Relaxed structures: RuCuZn2

One point defect at a time was put into RuCuZn2: Zn-on-Cu antisite; Ru vacancy; O interstitial. The perfect cell has 36 atoms. Its lattice was held, and the atoms relaxed.

RuCuZn2 (C2/m), relaxed in r2SCAN:
{"group": "C2/m", "cell": {"a": 4.657, "b": 2.689, "c": 8.519, "beta": 100.5}, "sites": [["Cu", "2d", 0, 0.5, 0.5], ["Ru", "2a", 0, 0, 0], ["Zn", "4i", 0.2481, 0, 0.745]]}

RuCuZn2 (C2/m), relaxed in PBEsol:
{"group": "C2/m", "cell": {"a": 4.636, "b": 2.677, "c": 8.486, "beta": 100.49}, "sites": [["Cu", "2d", 0, 0.5, 0.5], ["Ru", "2a", 0, 0, 0], ["Zn", "4i", 0.2481, 0, 0.7449]]}

A neutral Zn-on-Cu antisite in RuCuZn2 (C2/m), 36-atom cell, relaxed in r2SCAN:
{"group": "C2/m", "cell": {"a": 13.972, "b": 8.067, "c": 8.519, "beta": 100.5}, "sites": [["Cu", "4h", 0, 0.3337, 0.5], ["Cu", "4i", 0.1665, 0.5, 0.5002], ["Cu", "8j", 0.1667, 0.167, 0.4997], ["Ru", "2b", 0, 0.5, 0], ["Ru", "4g", 0, 0.1673, 0], ["Ru", "4i", 0.1674, 0, 0.9993], ["Ru", "8j", 0.1671, 0.3341, 0.0012], ["Zn", "2c", 0, 0, 0.5], ["Zn", "4i", 0.0827, 0.5, 0.7453], ["Zn", "4i", 0.0851, 0, 0.2514], ["Zn", "4i", 0.2494, 0, 0.7436], ["Zn", "8j", 0.0838, 0.1691, 0.7482], ["Zn", "8j", 0.084, 0.3337, 0.2551], ["Zn", "8j", 0.2493, 0.3334, 0.7448]]}

A neutral Zn-on-Cu antisite in RuCuZn2 (C2/m), 36-atom cell, relaxed in PBEsol:
{"group": "C2/m", "cell": {"a": 13.908, "b": 8.03, "c": 8.486, "beta": 100.49}, "sites": [["Cu", "4h", 0, 0.3337, 0.5], ["Cu", "4i", 0.1665, 0.5, 0.5002], ["Cu", "8j", 0.1667, 0.167, 0.4997], ["Ru", "2b", 0, 0.5, 0], ["Ru", "4g", 0, 0.1672, 0], ["Ru", "4i", 0.1673, 0, 0.9993], ["Ru", "8j", 0.167, 0.334, 0.0012], ["Zn", "2c", 0, 0, 0.5], ["Zn", "4i", 0.0827, 0.5, 0.7452], ["Zn", "4i", 0.0851, 0, 0.2517], ["Zn", "4i", 0.2494, 0, 0.7435], ["Zn", "8j", 0.0838, 0.1691, 0.748], ["Zn", "8j", 0.084, 0.3337, 0.2552], ["Zn", "8j", 0.2493, 0.3334, 0.7447]]}

A neutral Ru vacancy in RuCuZn2 (C2/m), 36-atom cell, relaxed in r2SCAN:
{"group": "C2/m", "cell": {"a": 13.972, "b": 8.067, "c": 8.519, "beta": 100.5}, "sites": [["Cu", "2d", 0, 0.5, 0.5], ["Cu", "4h", 0, 0.1626, 0.5], ["Cu", "4i", 0.1635, 0, 0.4932], ["Cu", "8j", 0.1661, 0.3334, 0.5021], ["Ru", "4g", 0, 0.3429, 0], ["Ru", "4i", 0.167, 0.5, 0.0043], ["Ru", "8j", 0.1712, 0.1718, 0.9991], ["Zn", "4i", 0.0824, 0, 0.7569], ["Zn", "4i", 0.0849, 0.5, 0.2601], ["Zn", "4i", 0.249, 0, 0.2518], ["Zn", "8j", 0.0811, 0.1633, 0.2412], ["Zn", "8j", 0.0819, 0.3314, 0.7456], ["Zn", "8j", 0.2489, 0.1656, 0.7387]]}

A neutral Ru vacancy in RuCuZn2 (C2/m), 36-atom cell, relaxed in PBEsol:
{"group": "C2/m", "cell": {"a": 13.908, "b": 8.03, "c": 8.486, "beta": 100.49}, "sites": [["Cu", "2d", 0, 0.5, 0.5], ["Cu", "4h", 0, 0.1627, 0.5], ["Cu", "4i", 0.1636, 0, 0.4936], ["Cu", "8j", 0.1661, 0.3332, 0.5018], ["Ru", "4g", 0, 0.3424, 0], ["Ru", "4i", 0.167, 0.5, 0.0038], ["Ru", "8j", 0.171, 0.1715, 0.9993], ["Zn", "4i", 0.0821, 0, 0.7568], ["Zn", "4i", 0.0849, 0.5, 0.2598], ["Zn", "4i", 0.2492, 0, 0.2523], ["Zn", "8j", 0.081, 0.163, 0.2415], ["Zn", "8j", 0.082, 0.3315, 0.7454], ["Zn", "8j", 0.2489, 0.1656, 0.739]]}

A neutral O interstitial in RuCuZn2 (C2/m), 36-atom cell, relaxed in r2SCAN:
37
Lattice="-4.0333 6.986 0 -4.0333 -6.986 0 1.3444 0.7762 8.3759" pbc="T T T"
Ru -4.065 2.353 0.016
Zn -4.06 -3.842 2.092
Zn -5.394 -1.532 2.092
Zn -2.733 -1.536 2.083
Zn -6.758 0.797 2.095
Zn -4.061 0.776 2.101
Zn -1.389 0.78 2.085
Zn -5.428 3.144 2.101
Zn -2.723 3.127 2.137
Zn -4.089 5.456 2.085
Cu -2.729 -3.052 4.139
Cu -4.044 -0.774 4.139
Cu -1.406 -0.77 4.136
Cu -5.214 1.689 4.081
Cu -0.222 1.674 4.078
Cu -2.731 6.019 4.078
Cu -2.72 1.561 4.176
Cu -4.078 3.913 4.176
Cu -1.367 3.91 4.18
O -6.744 0.806 5.141
Zn -4.072 -2.309 6.209
Zn -1.379 -2.314 6.208
Zn -2.729 0.026 6.208
Zn -2.733 -4.501 6.275
Zn -5.301 -0.053 6.275
Zn -0.147 -0.043 6.266
Zn -4.041 2.366 6.254
Zn -1.404 2.364 6.25
Zn -2.724 4.651 6.25
Ru -2.729 -1.533 8.337
Ru -1.376 -3.868 8.357
Ru -0.038 -1.54 8.353
Ru -4.074 0.806 8.357
Ru -1.389 0.8 8.353
Ru 1.312 0.799 8.359
Ru -0.05 3.13 8.373
Ru -1.384 5.441 8.373

A neutral O interstitial in RuCuZn2 (C2/m), 36-atom cell, relaxed in PBEsol:
37
Lattice="-4.0149 6.954 0 -4.0149 -6.954 0 1.3383 0.7727 8.3444" pbc="T T T"
Ru -4.047 2.341 0.016
Zn -4.042 -3.824 2.087
Zn -5.369 -1.525 2.087
Zn -2.72 -1.529 2.082
Zn -6.729 0.793 2.095
Zn -4.042 0.773 2.093
Zn -1.382 0.775 2.076
Zn -5.403 3.13 2.093
Zn -2.711 3.113 2.13
Zn -4.07 5.432 2.076
Cu -2.716 -3.043 4.127
Cu -4.03 -0.768 4.127
Cu -1.396 -0.764 4.124
Cu -5.182 1.686 4.07
Cu -0.23 1.67 4.068
Cu -2.719 5.982 4.068
Cu -2.707 1.554 4.159
Cu -4.059 3.895 4.159
Cu -1.361 3.892 4.163
O -6.712 0.803 5.076
Zn -4.053 -2.298 6.187
Zn -1.373 -2.303 6.186
Zn -2.717 0.025 6.186
Zn -0.141 -0.04 6.241
Zn -4.026 2.354 6.231
Zn -1.395 2.352 6.227
Zn -2.712 4.633 6.227
Zn -2.719 -4.486 6.25
Zn -5.281 -0.049 6.25
Ru -1.371 -3.85 8.329
Ru -2.715 -1.526 8.31
Ru -0.04 -1.532 8.323
Ru -4.056 0.801 8.329
Ru -1.383 0.794 8.323
Ru 1.306 0.796 8.317
Ru -0.049 3.116 8.342
Ru -1.377 5.417 8.342
